Relaxed structures: Ta2NbMoC3

In Ta2NbMoC3, every Ta atom was replaced by V or Zr. Each began in the structure of Ta2NbMoC3, and the atoms and the lattice relaxed within its symmetry.

Ta2NbMoC3 (R3m), relaxed in SG4 (VASP):
{"group": "R3m", "cell": {"a": 3.081, "c": 30.272}, "sites": [["C", "3a", 0, 0, 0.0829], ["C", "3a", 0, 0, 0.5024], ["C", "3a", 0, 0, 0.9975], ["Mo", "3a", 0, 0, 0.3736], ["Nb", "3a", 0, 0, 0.2099], ["Ta", "3a", 0, 0, 0.6244], ["Ta", "3a", 0, 0, 0.7942]]}

Ta2NbMoC3 (R3m), relaxed in vdW-DF-cx (VASP):
{"group": "R3m", "cell": {"a": 3.093, "c": 30.358}, "sites": [["C", "3a", 0, 0, 0.0026], ["C", "3a", 0, 0, 0.4979], ["C", "3a", 0, 0, 0.9171], ["Mo", "3a", 0, 0, 0.6264], ["Nb", "3a", 0, 0, 0.7895], ["Ta", "3a", 0, 0, 0.2058], ["Ta", "3a", 0, 0, 0.3757]]}

Ta2NbMoC3 (R3m), relaxed in r2SCAN+D3(BJ)+SOC (our DFT code):
{"group": "R3m", "cell": {"a": 3.086, "c": 30.372}, "sites": [["C", "3a", 0, 0, 0.0029], ["C", "3a", 0, 0, 0.498], ["C", "3a", 0, 0, 0.9168], ["Mo", "3a", 0, 0, 0.6262], ["Nb", "3a", 0, 0, 0.7897], ["Ta", "3a", 0, 0, 0.2056], ["Ta", "3a", 0, 0, 0.3758]]}

V2NbMoC3 (R3m), relaxed in PBEsol (our DFT code):
{"group": "R3m", "cell": {"a": 2.972, "c": 29.119}, "sites": [["C", "3a", 0, 0, 0.0855], ["C", "3a", 0, 0, 0.5002], ["C", "3a", 0, 0, 0.9945], ["Mo", "3a", 0, 0, 0.3737], ["Nb", "3a", 0, 0, 0.2107], ["V", "3a", 0, 0, 0.626], ["V", "3a", 0, 0, 0.7945]]}

V2NbMoC3 (R3m), relaxed in SG4 (VASP):
{"group": "R3m", "cell": {"a": 2.971, "c": 29.111}, "sites": [["C", "3a", 0, 0, 0.0854], ["C", "3a", 0, 0, 0.5002], ["C", "3a", 0, 0, 0.9946], ["Mo", "3a", 0, 0, 0.3737], ["Nb", "3a", 0, 0, 0.2105], ["V", "3a", 0, 0, 0.626], ["V", "3a", 0, 0, 0.7945]]}

V2NbMoC3 (R3m), relaxed in vdW-DF-cx (VASP):
{"group": "R3m", "cell": {"a": 2.984, "c": 29.229}, "sites": [["C", "3a", 0, 0, 0.0853], ["C", "3a", 0, 0, 0.4999], ["C", "3a", 0, 0, 0.9945], ["Mo", "3a", 0, 0, 0.3737], ["Nb", "3a", 0, 0, 0.2112], ["V", "3a", 0, 0, 0.6258], ["V", "3a", 0, 0, 0.7945]]}

V2NbMoC3 (R3m), relaxed in r2SCAN+D3(BJ)+SOC (our DFT code):
{"group": "R3m", "cell": {"a": 2.977, "c": 29.225}, "sites": [["C", "3a", 0, 0, 0.0058], ["C", "3a", 0, 0, 0.4999], ["C", "3a", 0, 0, 0.9145], ["Mo", "3a", 0, 0, 0.6262], ["Nb", "3a", 0, 0, 0.7891], ["V", "3a", 0, 0, 0.2054], ["V", "3a", 0, 0, 0.3742]]}

V2NbMoC3 (R3m), relaxed in HSE06 (our DFT code):
{"group": "R3m", "cell": {"a": 2.967, "c": 29.156}, "sites": [["C", "3a", 0, 0, 0.0058], ["C", "3a", 0, 0, 0.5002], ["C", "3a", 0, 0, 0.9145], ["Mo", "3a", 0, 0, 0.626], ["Nb", "3a", 0, 0, 0.7893], ["V", "3a", 0, 0, 0.2052], ["V", "3a", 0, 0, 0.3739]]}

Zr2NbMoC3 (R3m), relaxed in PBEsol (our DFT code):
{"group": "R3m", "cell": {"a": 3.158, "c": 31.158}, "sites": [["C", "3a", 0, 0, 0.0011], ["C", "3a", 0, 0, 0.0797], ["C", "3a", 0, 0, 0.5039], ["Mo", "3a", 0, 0, 0.3738], ["Nb", "3a", 0, 0, 0.2088], ["Zr", "3a", 0, 0, 0.6253], ["Zr", "3a", 0, 0, 0.7924]]}

Zr2NbMoC3 (R3m), relaxed in r2SCAN+D3(BJ)+SOC (our DFT code):
{"group": "R3m", "cell": {"a": 3.172, "c": 31.263}, "sites": [["C", "3a", 0, 0, 0.0009], ["C", "3a", 0, 0, 0.0799], ["C", "3a", 0, 0, 0.5039], ["Mo", "3a", 0, 0, 0.374], ["Nb", "3a", 0, 0, 0.2089], ["Zr", "3a", 0, 0, 0.6251], ["Zr", "3a", 0, 0, 0.7923]]}

Zr2NbMoC3 (R3m), relaxed in HSE06 (our DFT code):
{"group": "R3m", "cell": {"a": 3.165, "c": 31.245}, "sites": [["C", "3a", 0, 0, 0.0013], ["C", "3a", 0, 0, 0.0797], ["C", "3a", 0, 0, 0.5038], ["Mo", "3a", 0, 0, 0.3739], ["Nb", "3a", 0, 0, 0.2086], ["Zr", "3a", 0, 0, 0.6255], ["Zr", "3a", 0, 0, 0.7923]]}

Zr2NbMoC3 (R3m), held on the lattice of Ta2NbMoC3, relaxed in r2SCAN (our DFT code):
{"group": "R3m", "cell": {"a": 3.099, "c": 30.463}, "sites": [["C", "3a", 0, 0, 0.4957], ["C", "3a", 0, 0, 0.92], ["C", "3a", 0, 0, 0.9997], ["Mo", "3a", 0, 0, 0.6264], ["Nb", "3a", 0, 0, 0.7899], ["Zr", "3a", 0, 0, 0.2073], ["Zr", "3a", 0, 0, 0.3761]]}

Zr2NbMoC3 (R3m), held on the lattice of Ta2NbMoC3, relaxed in PBEsol (our DFT code):
{"group": "R3m", "cell": {"a": 3.082, "c": 30.267}, "sites": [["C", "3a", 0, 0, 0.4956], ["C", "3a", 0, 0, 0.9201], ["C", "3a", 0, 0, 0.9997], ["Mo", "3a", 0, 0, 0.6265], ["Nb", "3a", 0, 0, 0.7898], ["Zr", "3a", 0, 0, 0.2073], ["Zr", "3a", 0, 0, 0.376]]}

Zr2NbMoC3 (R3m), held on the lattice of Ta2NbMoC3, relaxed in r2SCAN+D3(BJ)+SOC (our DFT code):
{"group": "R3m", "cell": {"a": 3.086, "c": 30.372}, "sites": [["C", "3a", 0, 0, 0.0002], ["C", "3a", 0, 0, 0.0801], ["C", "3a", 0, 0, 0.5043], ["Mo", "3a", 0, 0, 0.3736], ["Nb", "3a", 0, 0, 0.2103], ["Zr", "3a", 0, 0, 0.6238], ["Zr", "3a", 0, 0, 0.7927]]}

Zr2NbMoC3 (R3m), held on the lattice of Ta2NbMoC3, relaxed in HSE06 (our DFT code):
{"group": "R3m", "cell": {"a": 3.085, "c": 30.334}, "sites": [["C", "3a", 0, 0, 0.0006], ["C", "3a", 0, 0, 0.0799], ["C", "3a", 0, 0, 0.5042], ["Mo", "3a", 0, 0, 0.3736], ["Nb", "3a", 0, 0, 0.2099], ["Zr", "3a", 0, 0, 0.6241], ["Zr", "3a", 0, 0, 0.7926]]}
